Relaxed structures: Pt4Ni4GeSi7

Biaxial strain was applied to Pt4Ni4GeSi7 in the (001) plane. Positive strain is tensile. Indices refer to the conventional cell of the ordered crystal (Pm). The atoms and the rest of the lattice relaxed, so that the only stress is the imposed one.

Pt4Ni4GeSi7 (Pm), -1.2% biaxial strain in the (001) plane, relaxed in PBE (VASP):
{"group": "Pm", "cell": {"a": 7.893, "b": 3.475, "c": 8.092, "beta": 95.29}, "sites": [["Ge", "1b", 0.2149, 0.5, 0.1283], ["Ni", "1a", 0.4197, 0, 0.0952], ["Ni", "1a", 0.905, 0, 0.5954], ["Ni", "1b", 0.0893, 0.5, 0.4065], ["Ni", "1b", 0.592, 0.5, 0.9018], ["Pt", "1a", 0.0968, 0, 0.8953], ["Pt", "1a", 0.6006, 0, 0.4018], ["Pt", "1b", 0.3992, 0.5, 0.5992], ["Pt", "1b", 0.8955, 0.5, 0.0981], ["Si", "1a", 0.2901, 0, 0.379], ["Si", "1a", 0.3906, 0, 0.8109], ["Si", "1a", 0.7873, 0, 0.8703], ["Si", "1a", 0.8914, 0, 0.3098], ["Si", "1b", 0.107, 0.5, 0.6891], ["Si", "1b", 0.6112, 0.5, 0.1904], ["Si", "1b", 0.7095, 0.5, 0.6289]]}

Pt4Ni4GeSi7 (Pm), -2.4% biaxial strain in the (001) plane, relaxed in PBE (VASP):
{"group": "Pm", "cell": {"a": 7.797, "b": 3.432, "c": 8.171, "beta": 95.04}, "sites": [["Ge", "1b", 0.2153, 0.5, 0.1302], ["Ni", "1a", 0.4205, 0, 0.0939], ["Ni", "1a", 0.9064, 0, 0.5943], ["Ni", "1b", 0.0881, 0.5, 0.4078], ["Ni", "1b", 0.5911, 0.5, 0.9025], ["Pt", "1a", 0.0974, 0, 0.896], ["Pt", "1a", 0.6004, 0, 0.4017], ["Pt", "1b", 0.3992, 0.5, 0.599], ["Pt", "1b", 0.8952, 0.5, 0.0974], ["Si", "1a", 0.2888, 0, 0.3786], ["Si", "1a", 0.3909, 0, 0.8112], ["Si", "1a", 0.7868, 0, 0.8686], ["Si", "1a", 0.8912, 0, 0.3097], ["Si", "1b", 0.107, 0.5, 0.6891], ["Si", "1b", 0.6109, 0.5, 0.1901], ["Si", "1b", 0.7106, 0.5, 0.63]]}

Pt4Ni4GeSi7 (Pm), -3.6% biaxial strain in the (001) plane, relaxed in PBE (VASP):
{"group": "Pm", "cell": {"a": 7.701, "b": 3.39, "c": 8.26, "beta": 94.76}, "sites": [["Ge", "1b", 0.2155, 0.5, 0.1327], ["Ni", "1a", 0.4211, 0, 0.0922], ["Ni", "1a", 0.9076, 0, 0.5927], ["Ni", "1b", 0.0872, 0.5, 0.4095], ["Ni", "1b", 0.5905, 0.5, 0.9032], ["Pt", "1a", 0.0982, 0, 0.8969], ["Pt", "1a", 0.6002, 0, 0.4013], ["Pt", "1b", 0.3993, 0.5, 0.599], ["Pt", "1b", 0.8949, 0.5, 0.0965], ["Si", "1a", 0.2875, 0, 0.3785], ["Si", "1a", 0.3914, 0, 0.8112], ["Si", "1a", 0.7866, 0, 0.8665], ["Si", "1a", 0.8913, 0, 0.3091], ["Si", "1b", 0.1069, 0.5, 0.6896], ["Si", "1b", 0.6104, 0.5, 0.19], ["Si", "1b", 0.7115, 0.5, 0.631]]}

Pt4Ni4GeSi7 (Pm), -3.6% biaxial strain in the (001) plane, other dimensions held, relaxed in PBE (VASP):
{"group": "Pm", "cell": {"a": 7.701, "b": 3.39, "c": 8.019, "beta": 95.29}, "sites": [["Ge", "1b", 0.2169, 0.5, 0.1314], ["Ni", "1a", 0.4216, 0, 0.0947], ["Ni", "1a", 0.9085, 0, 0.595], ["Ni", "1b", 0.0863, 0.5, 0.4069], ["Ni", "1b", 0.5892, 0.5, 0.9021], ["Pt", "1a", 0.0979, 0, 0.8983], ["Pt", "1a", 0.6008, 0, 0.4037], ["Pt", "1b", 0.3988, 0.5, 0.597], ["Pt", "1b", 0.8953, 0.5, 0.0954], ["Si", "1a", 0.287, 0, 0.3767], ["Si", "1a", 0.3904, 0, 0.8106], ["Si", "1a", 0.7852, 0, 0.8677], ["Si", "1a", 0.8908, 0, 0.3092], ["Si", "1b", 0.1076, 0.5, 0.6896], ["Si", "1b", 0.6115, 0.5, 0.1907], ["Si", "1b", 0.7123, 0.5, 0.6309]]}
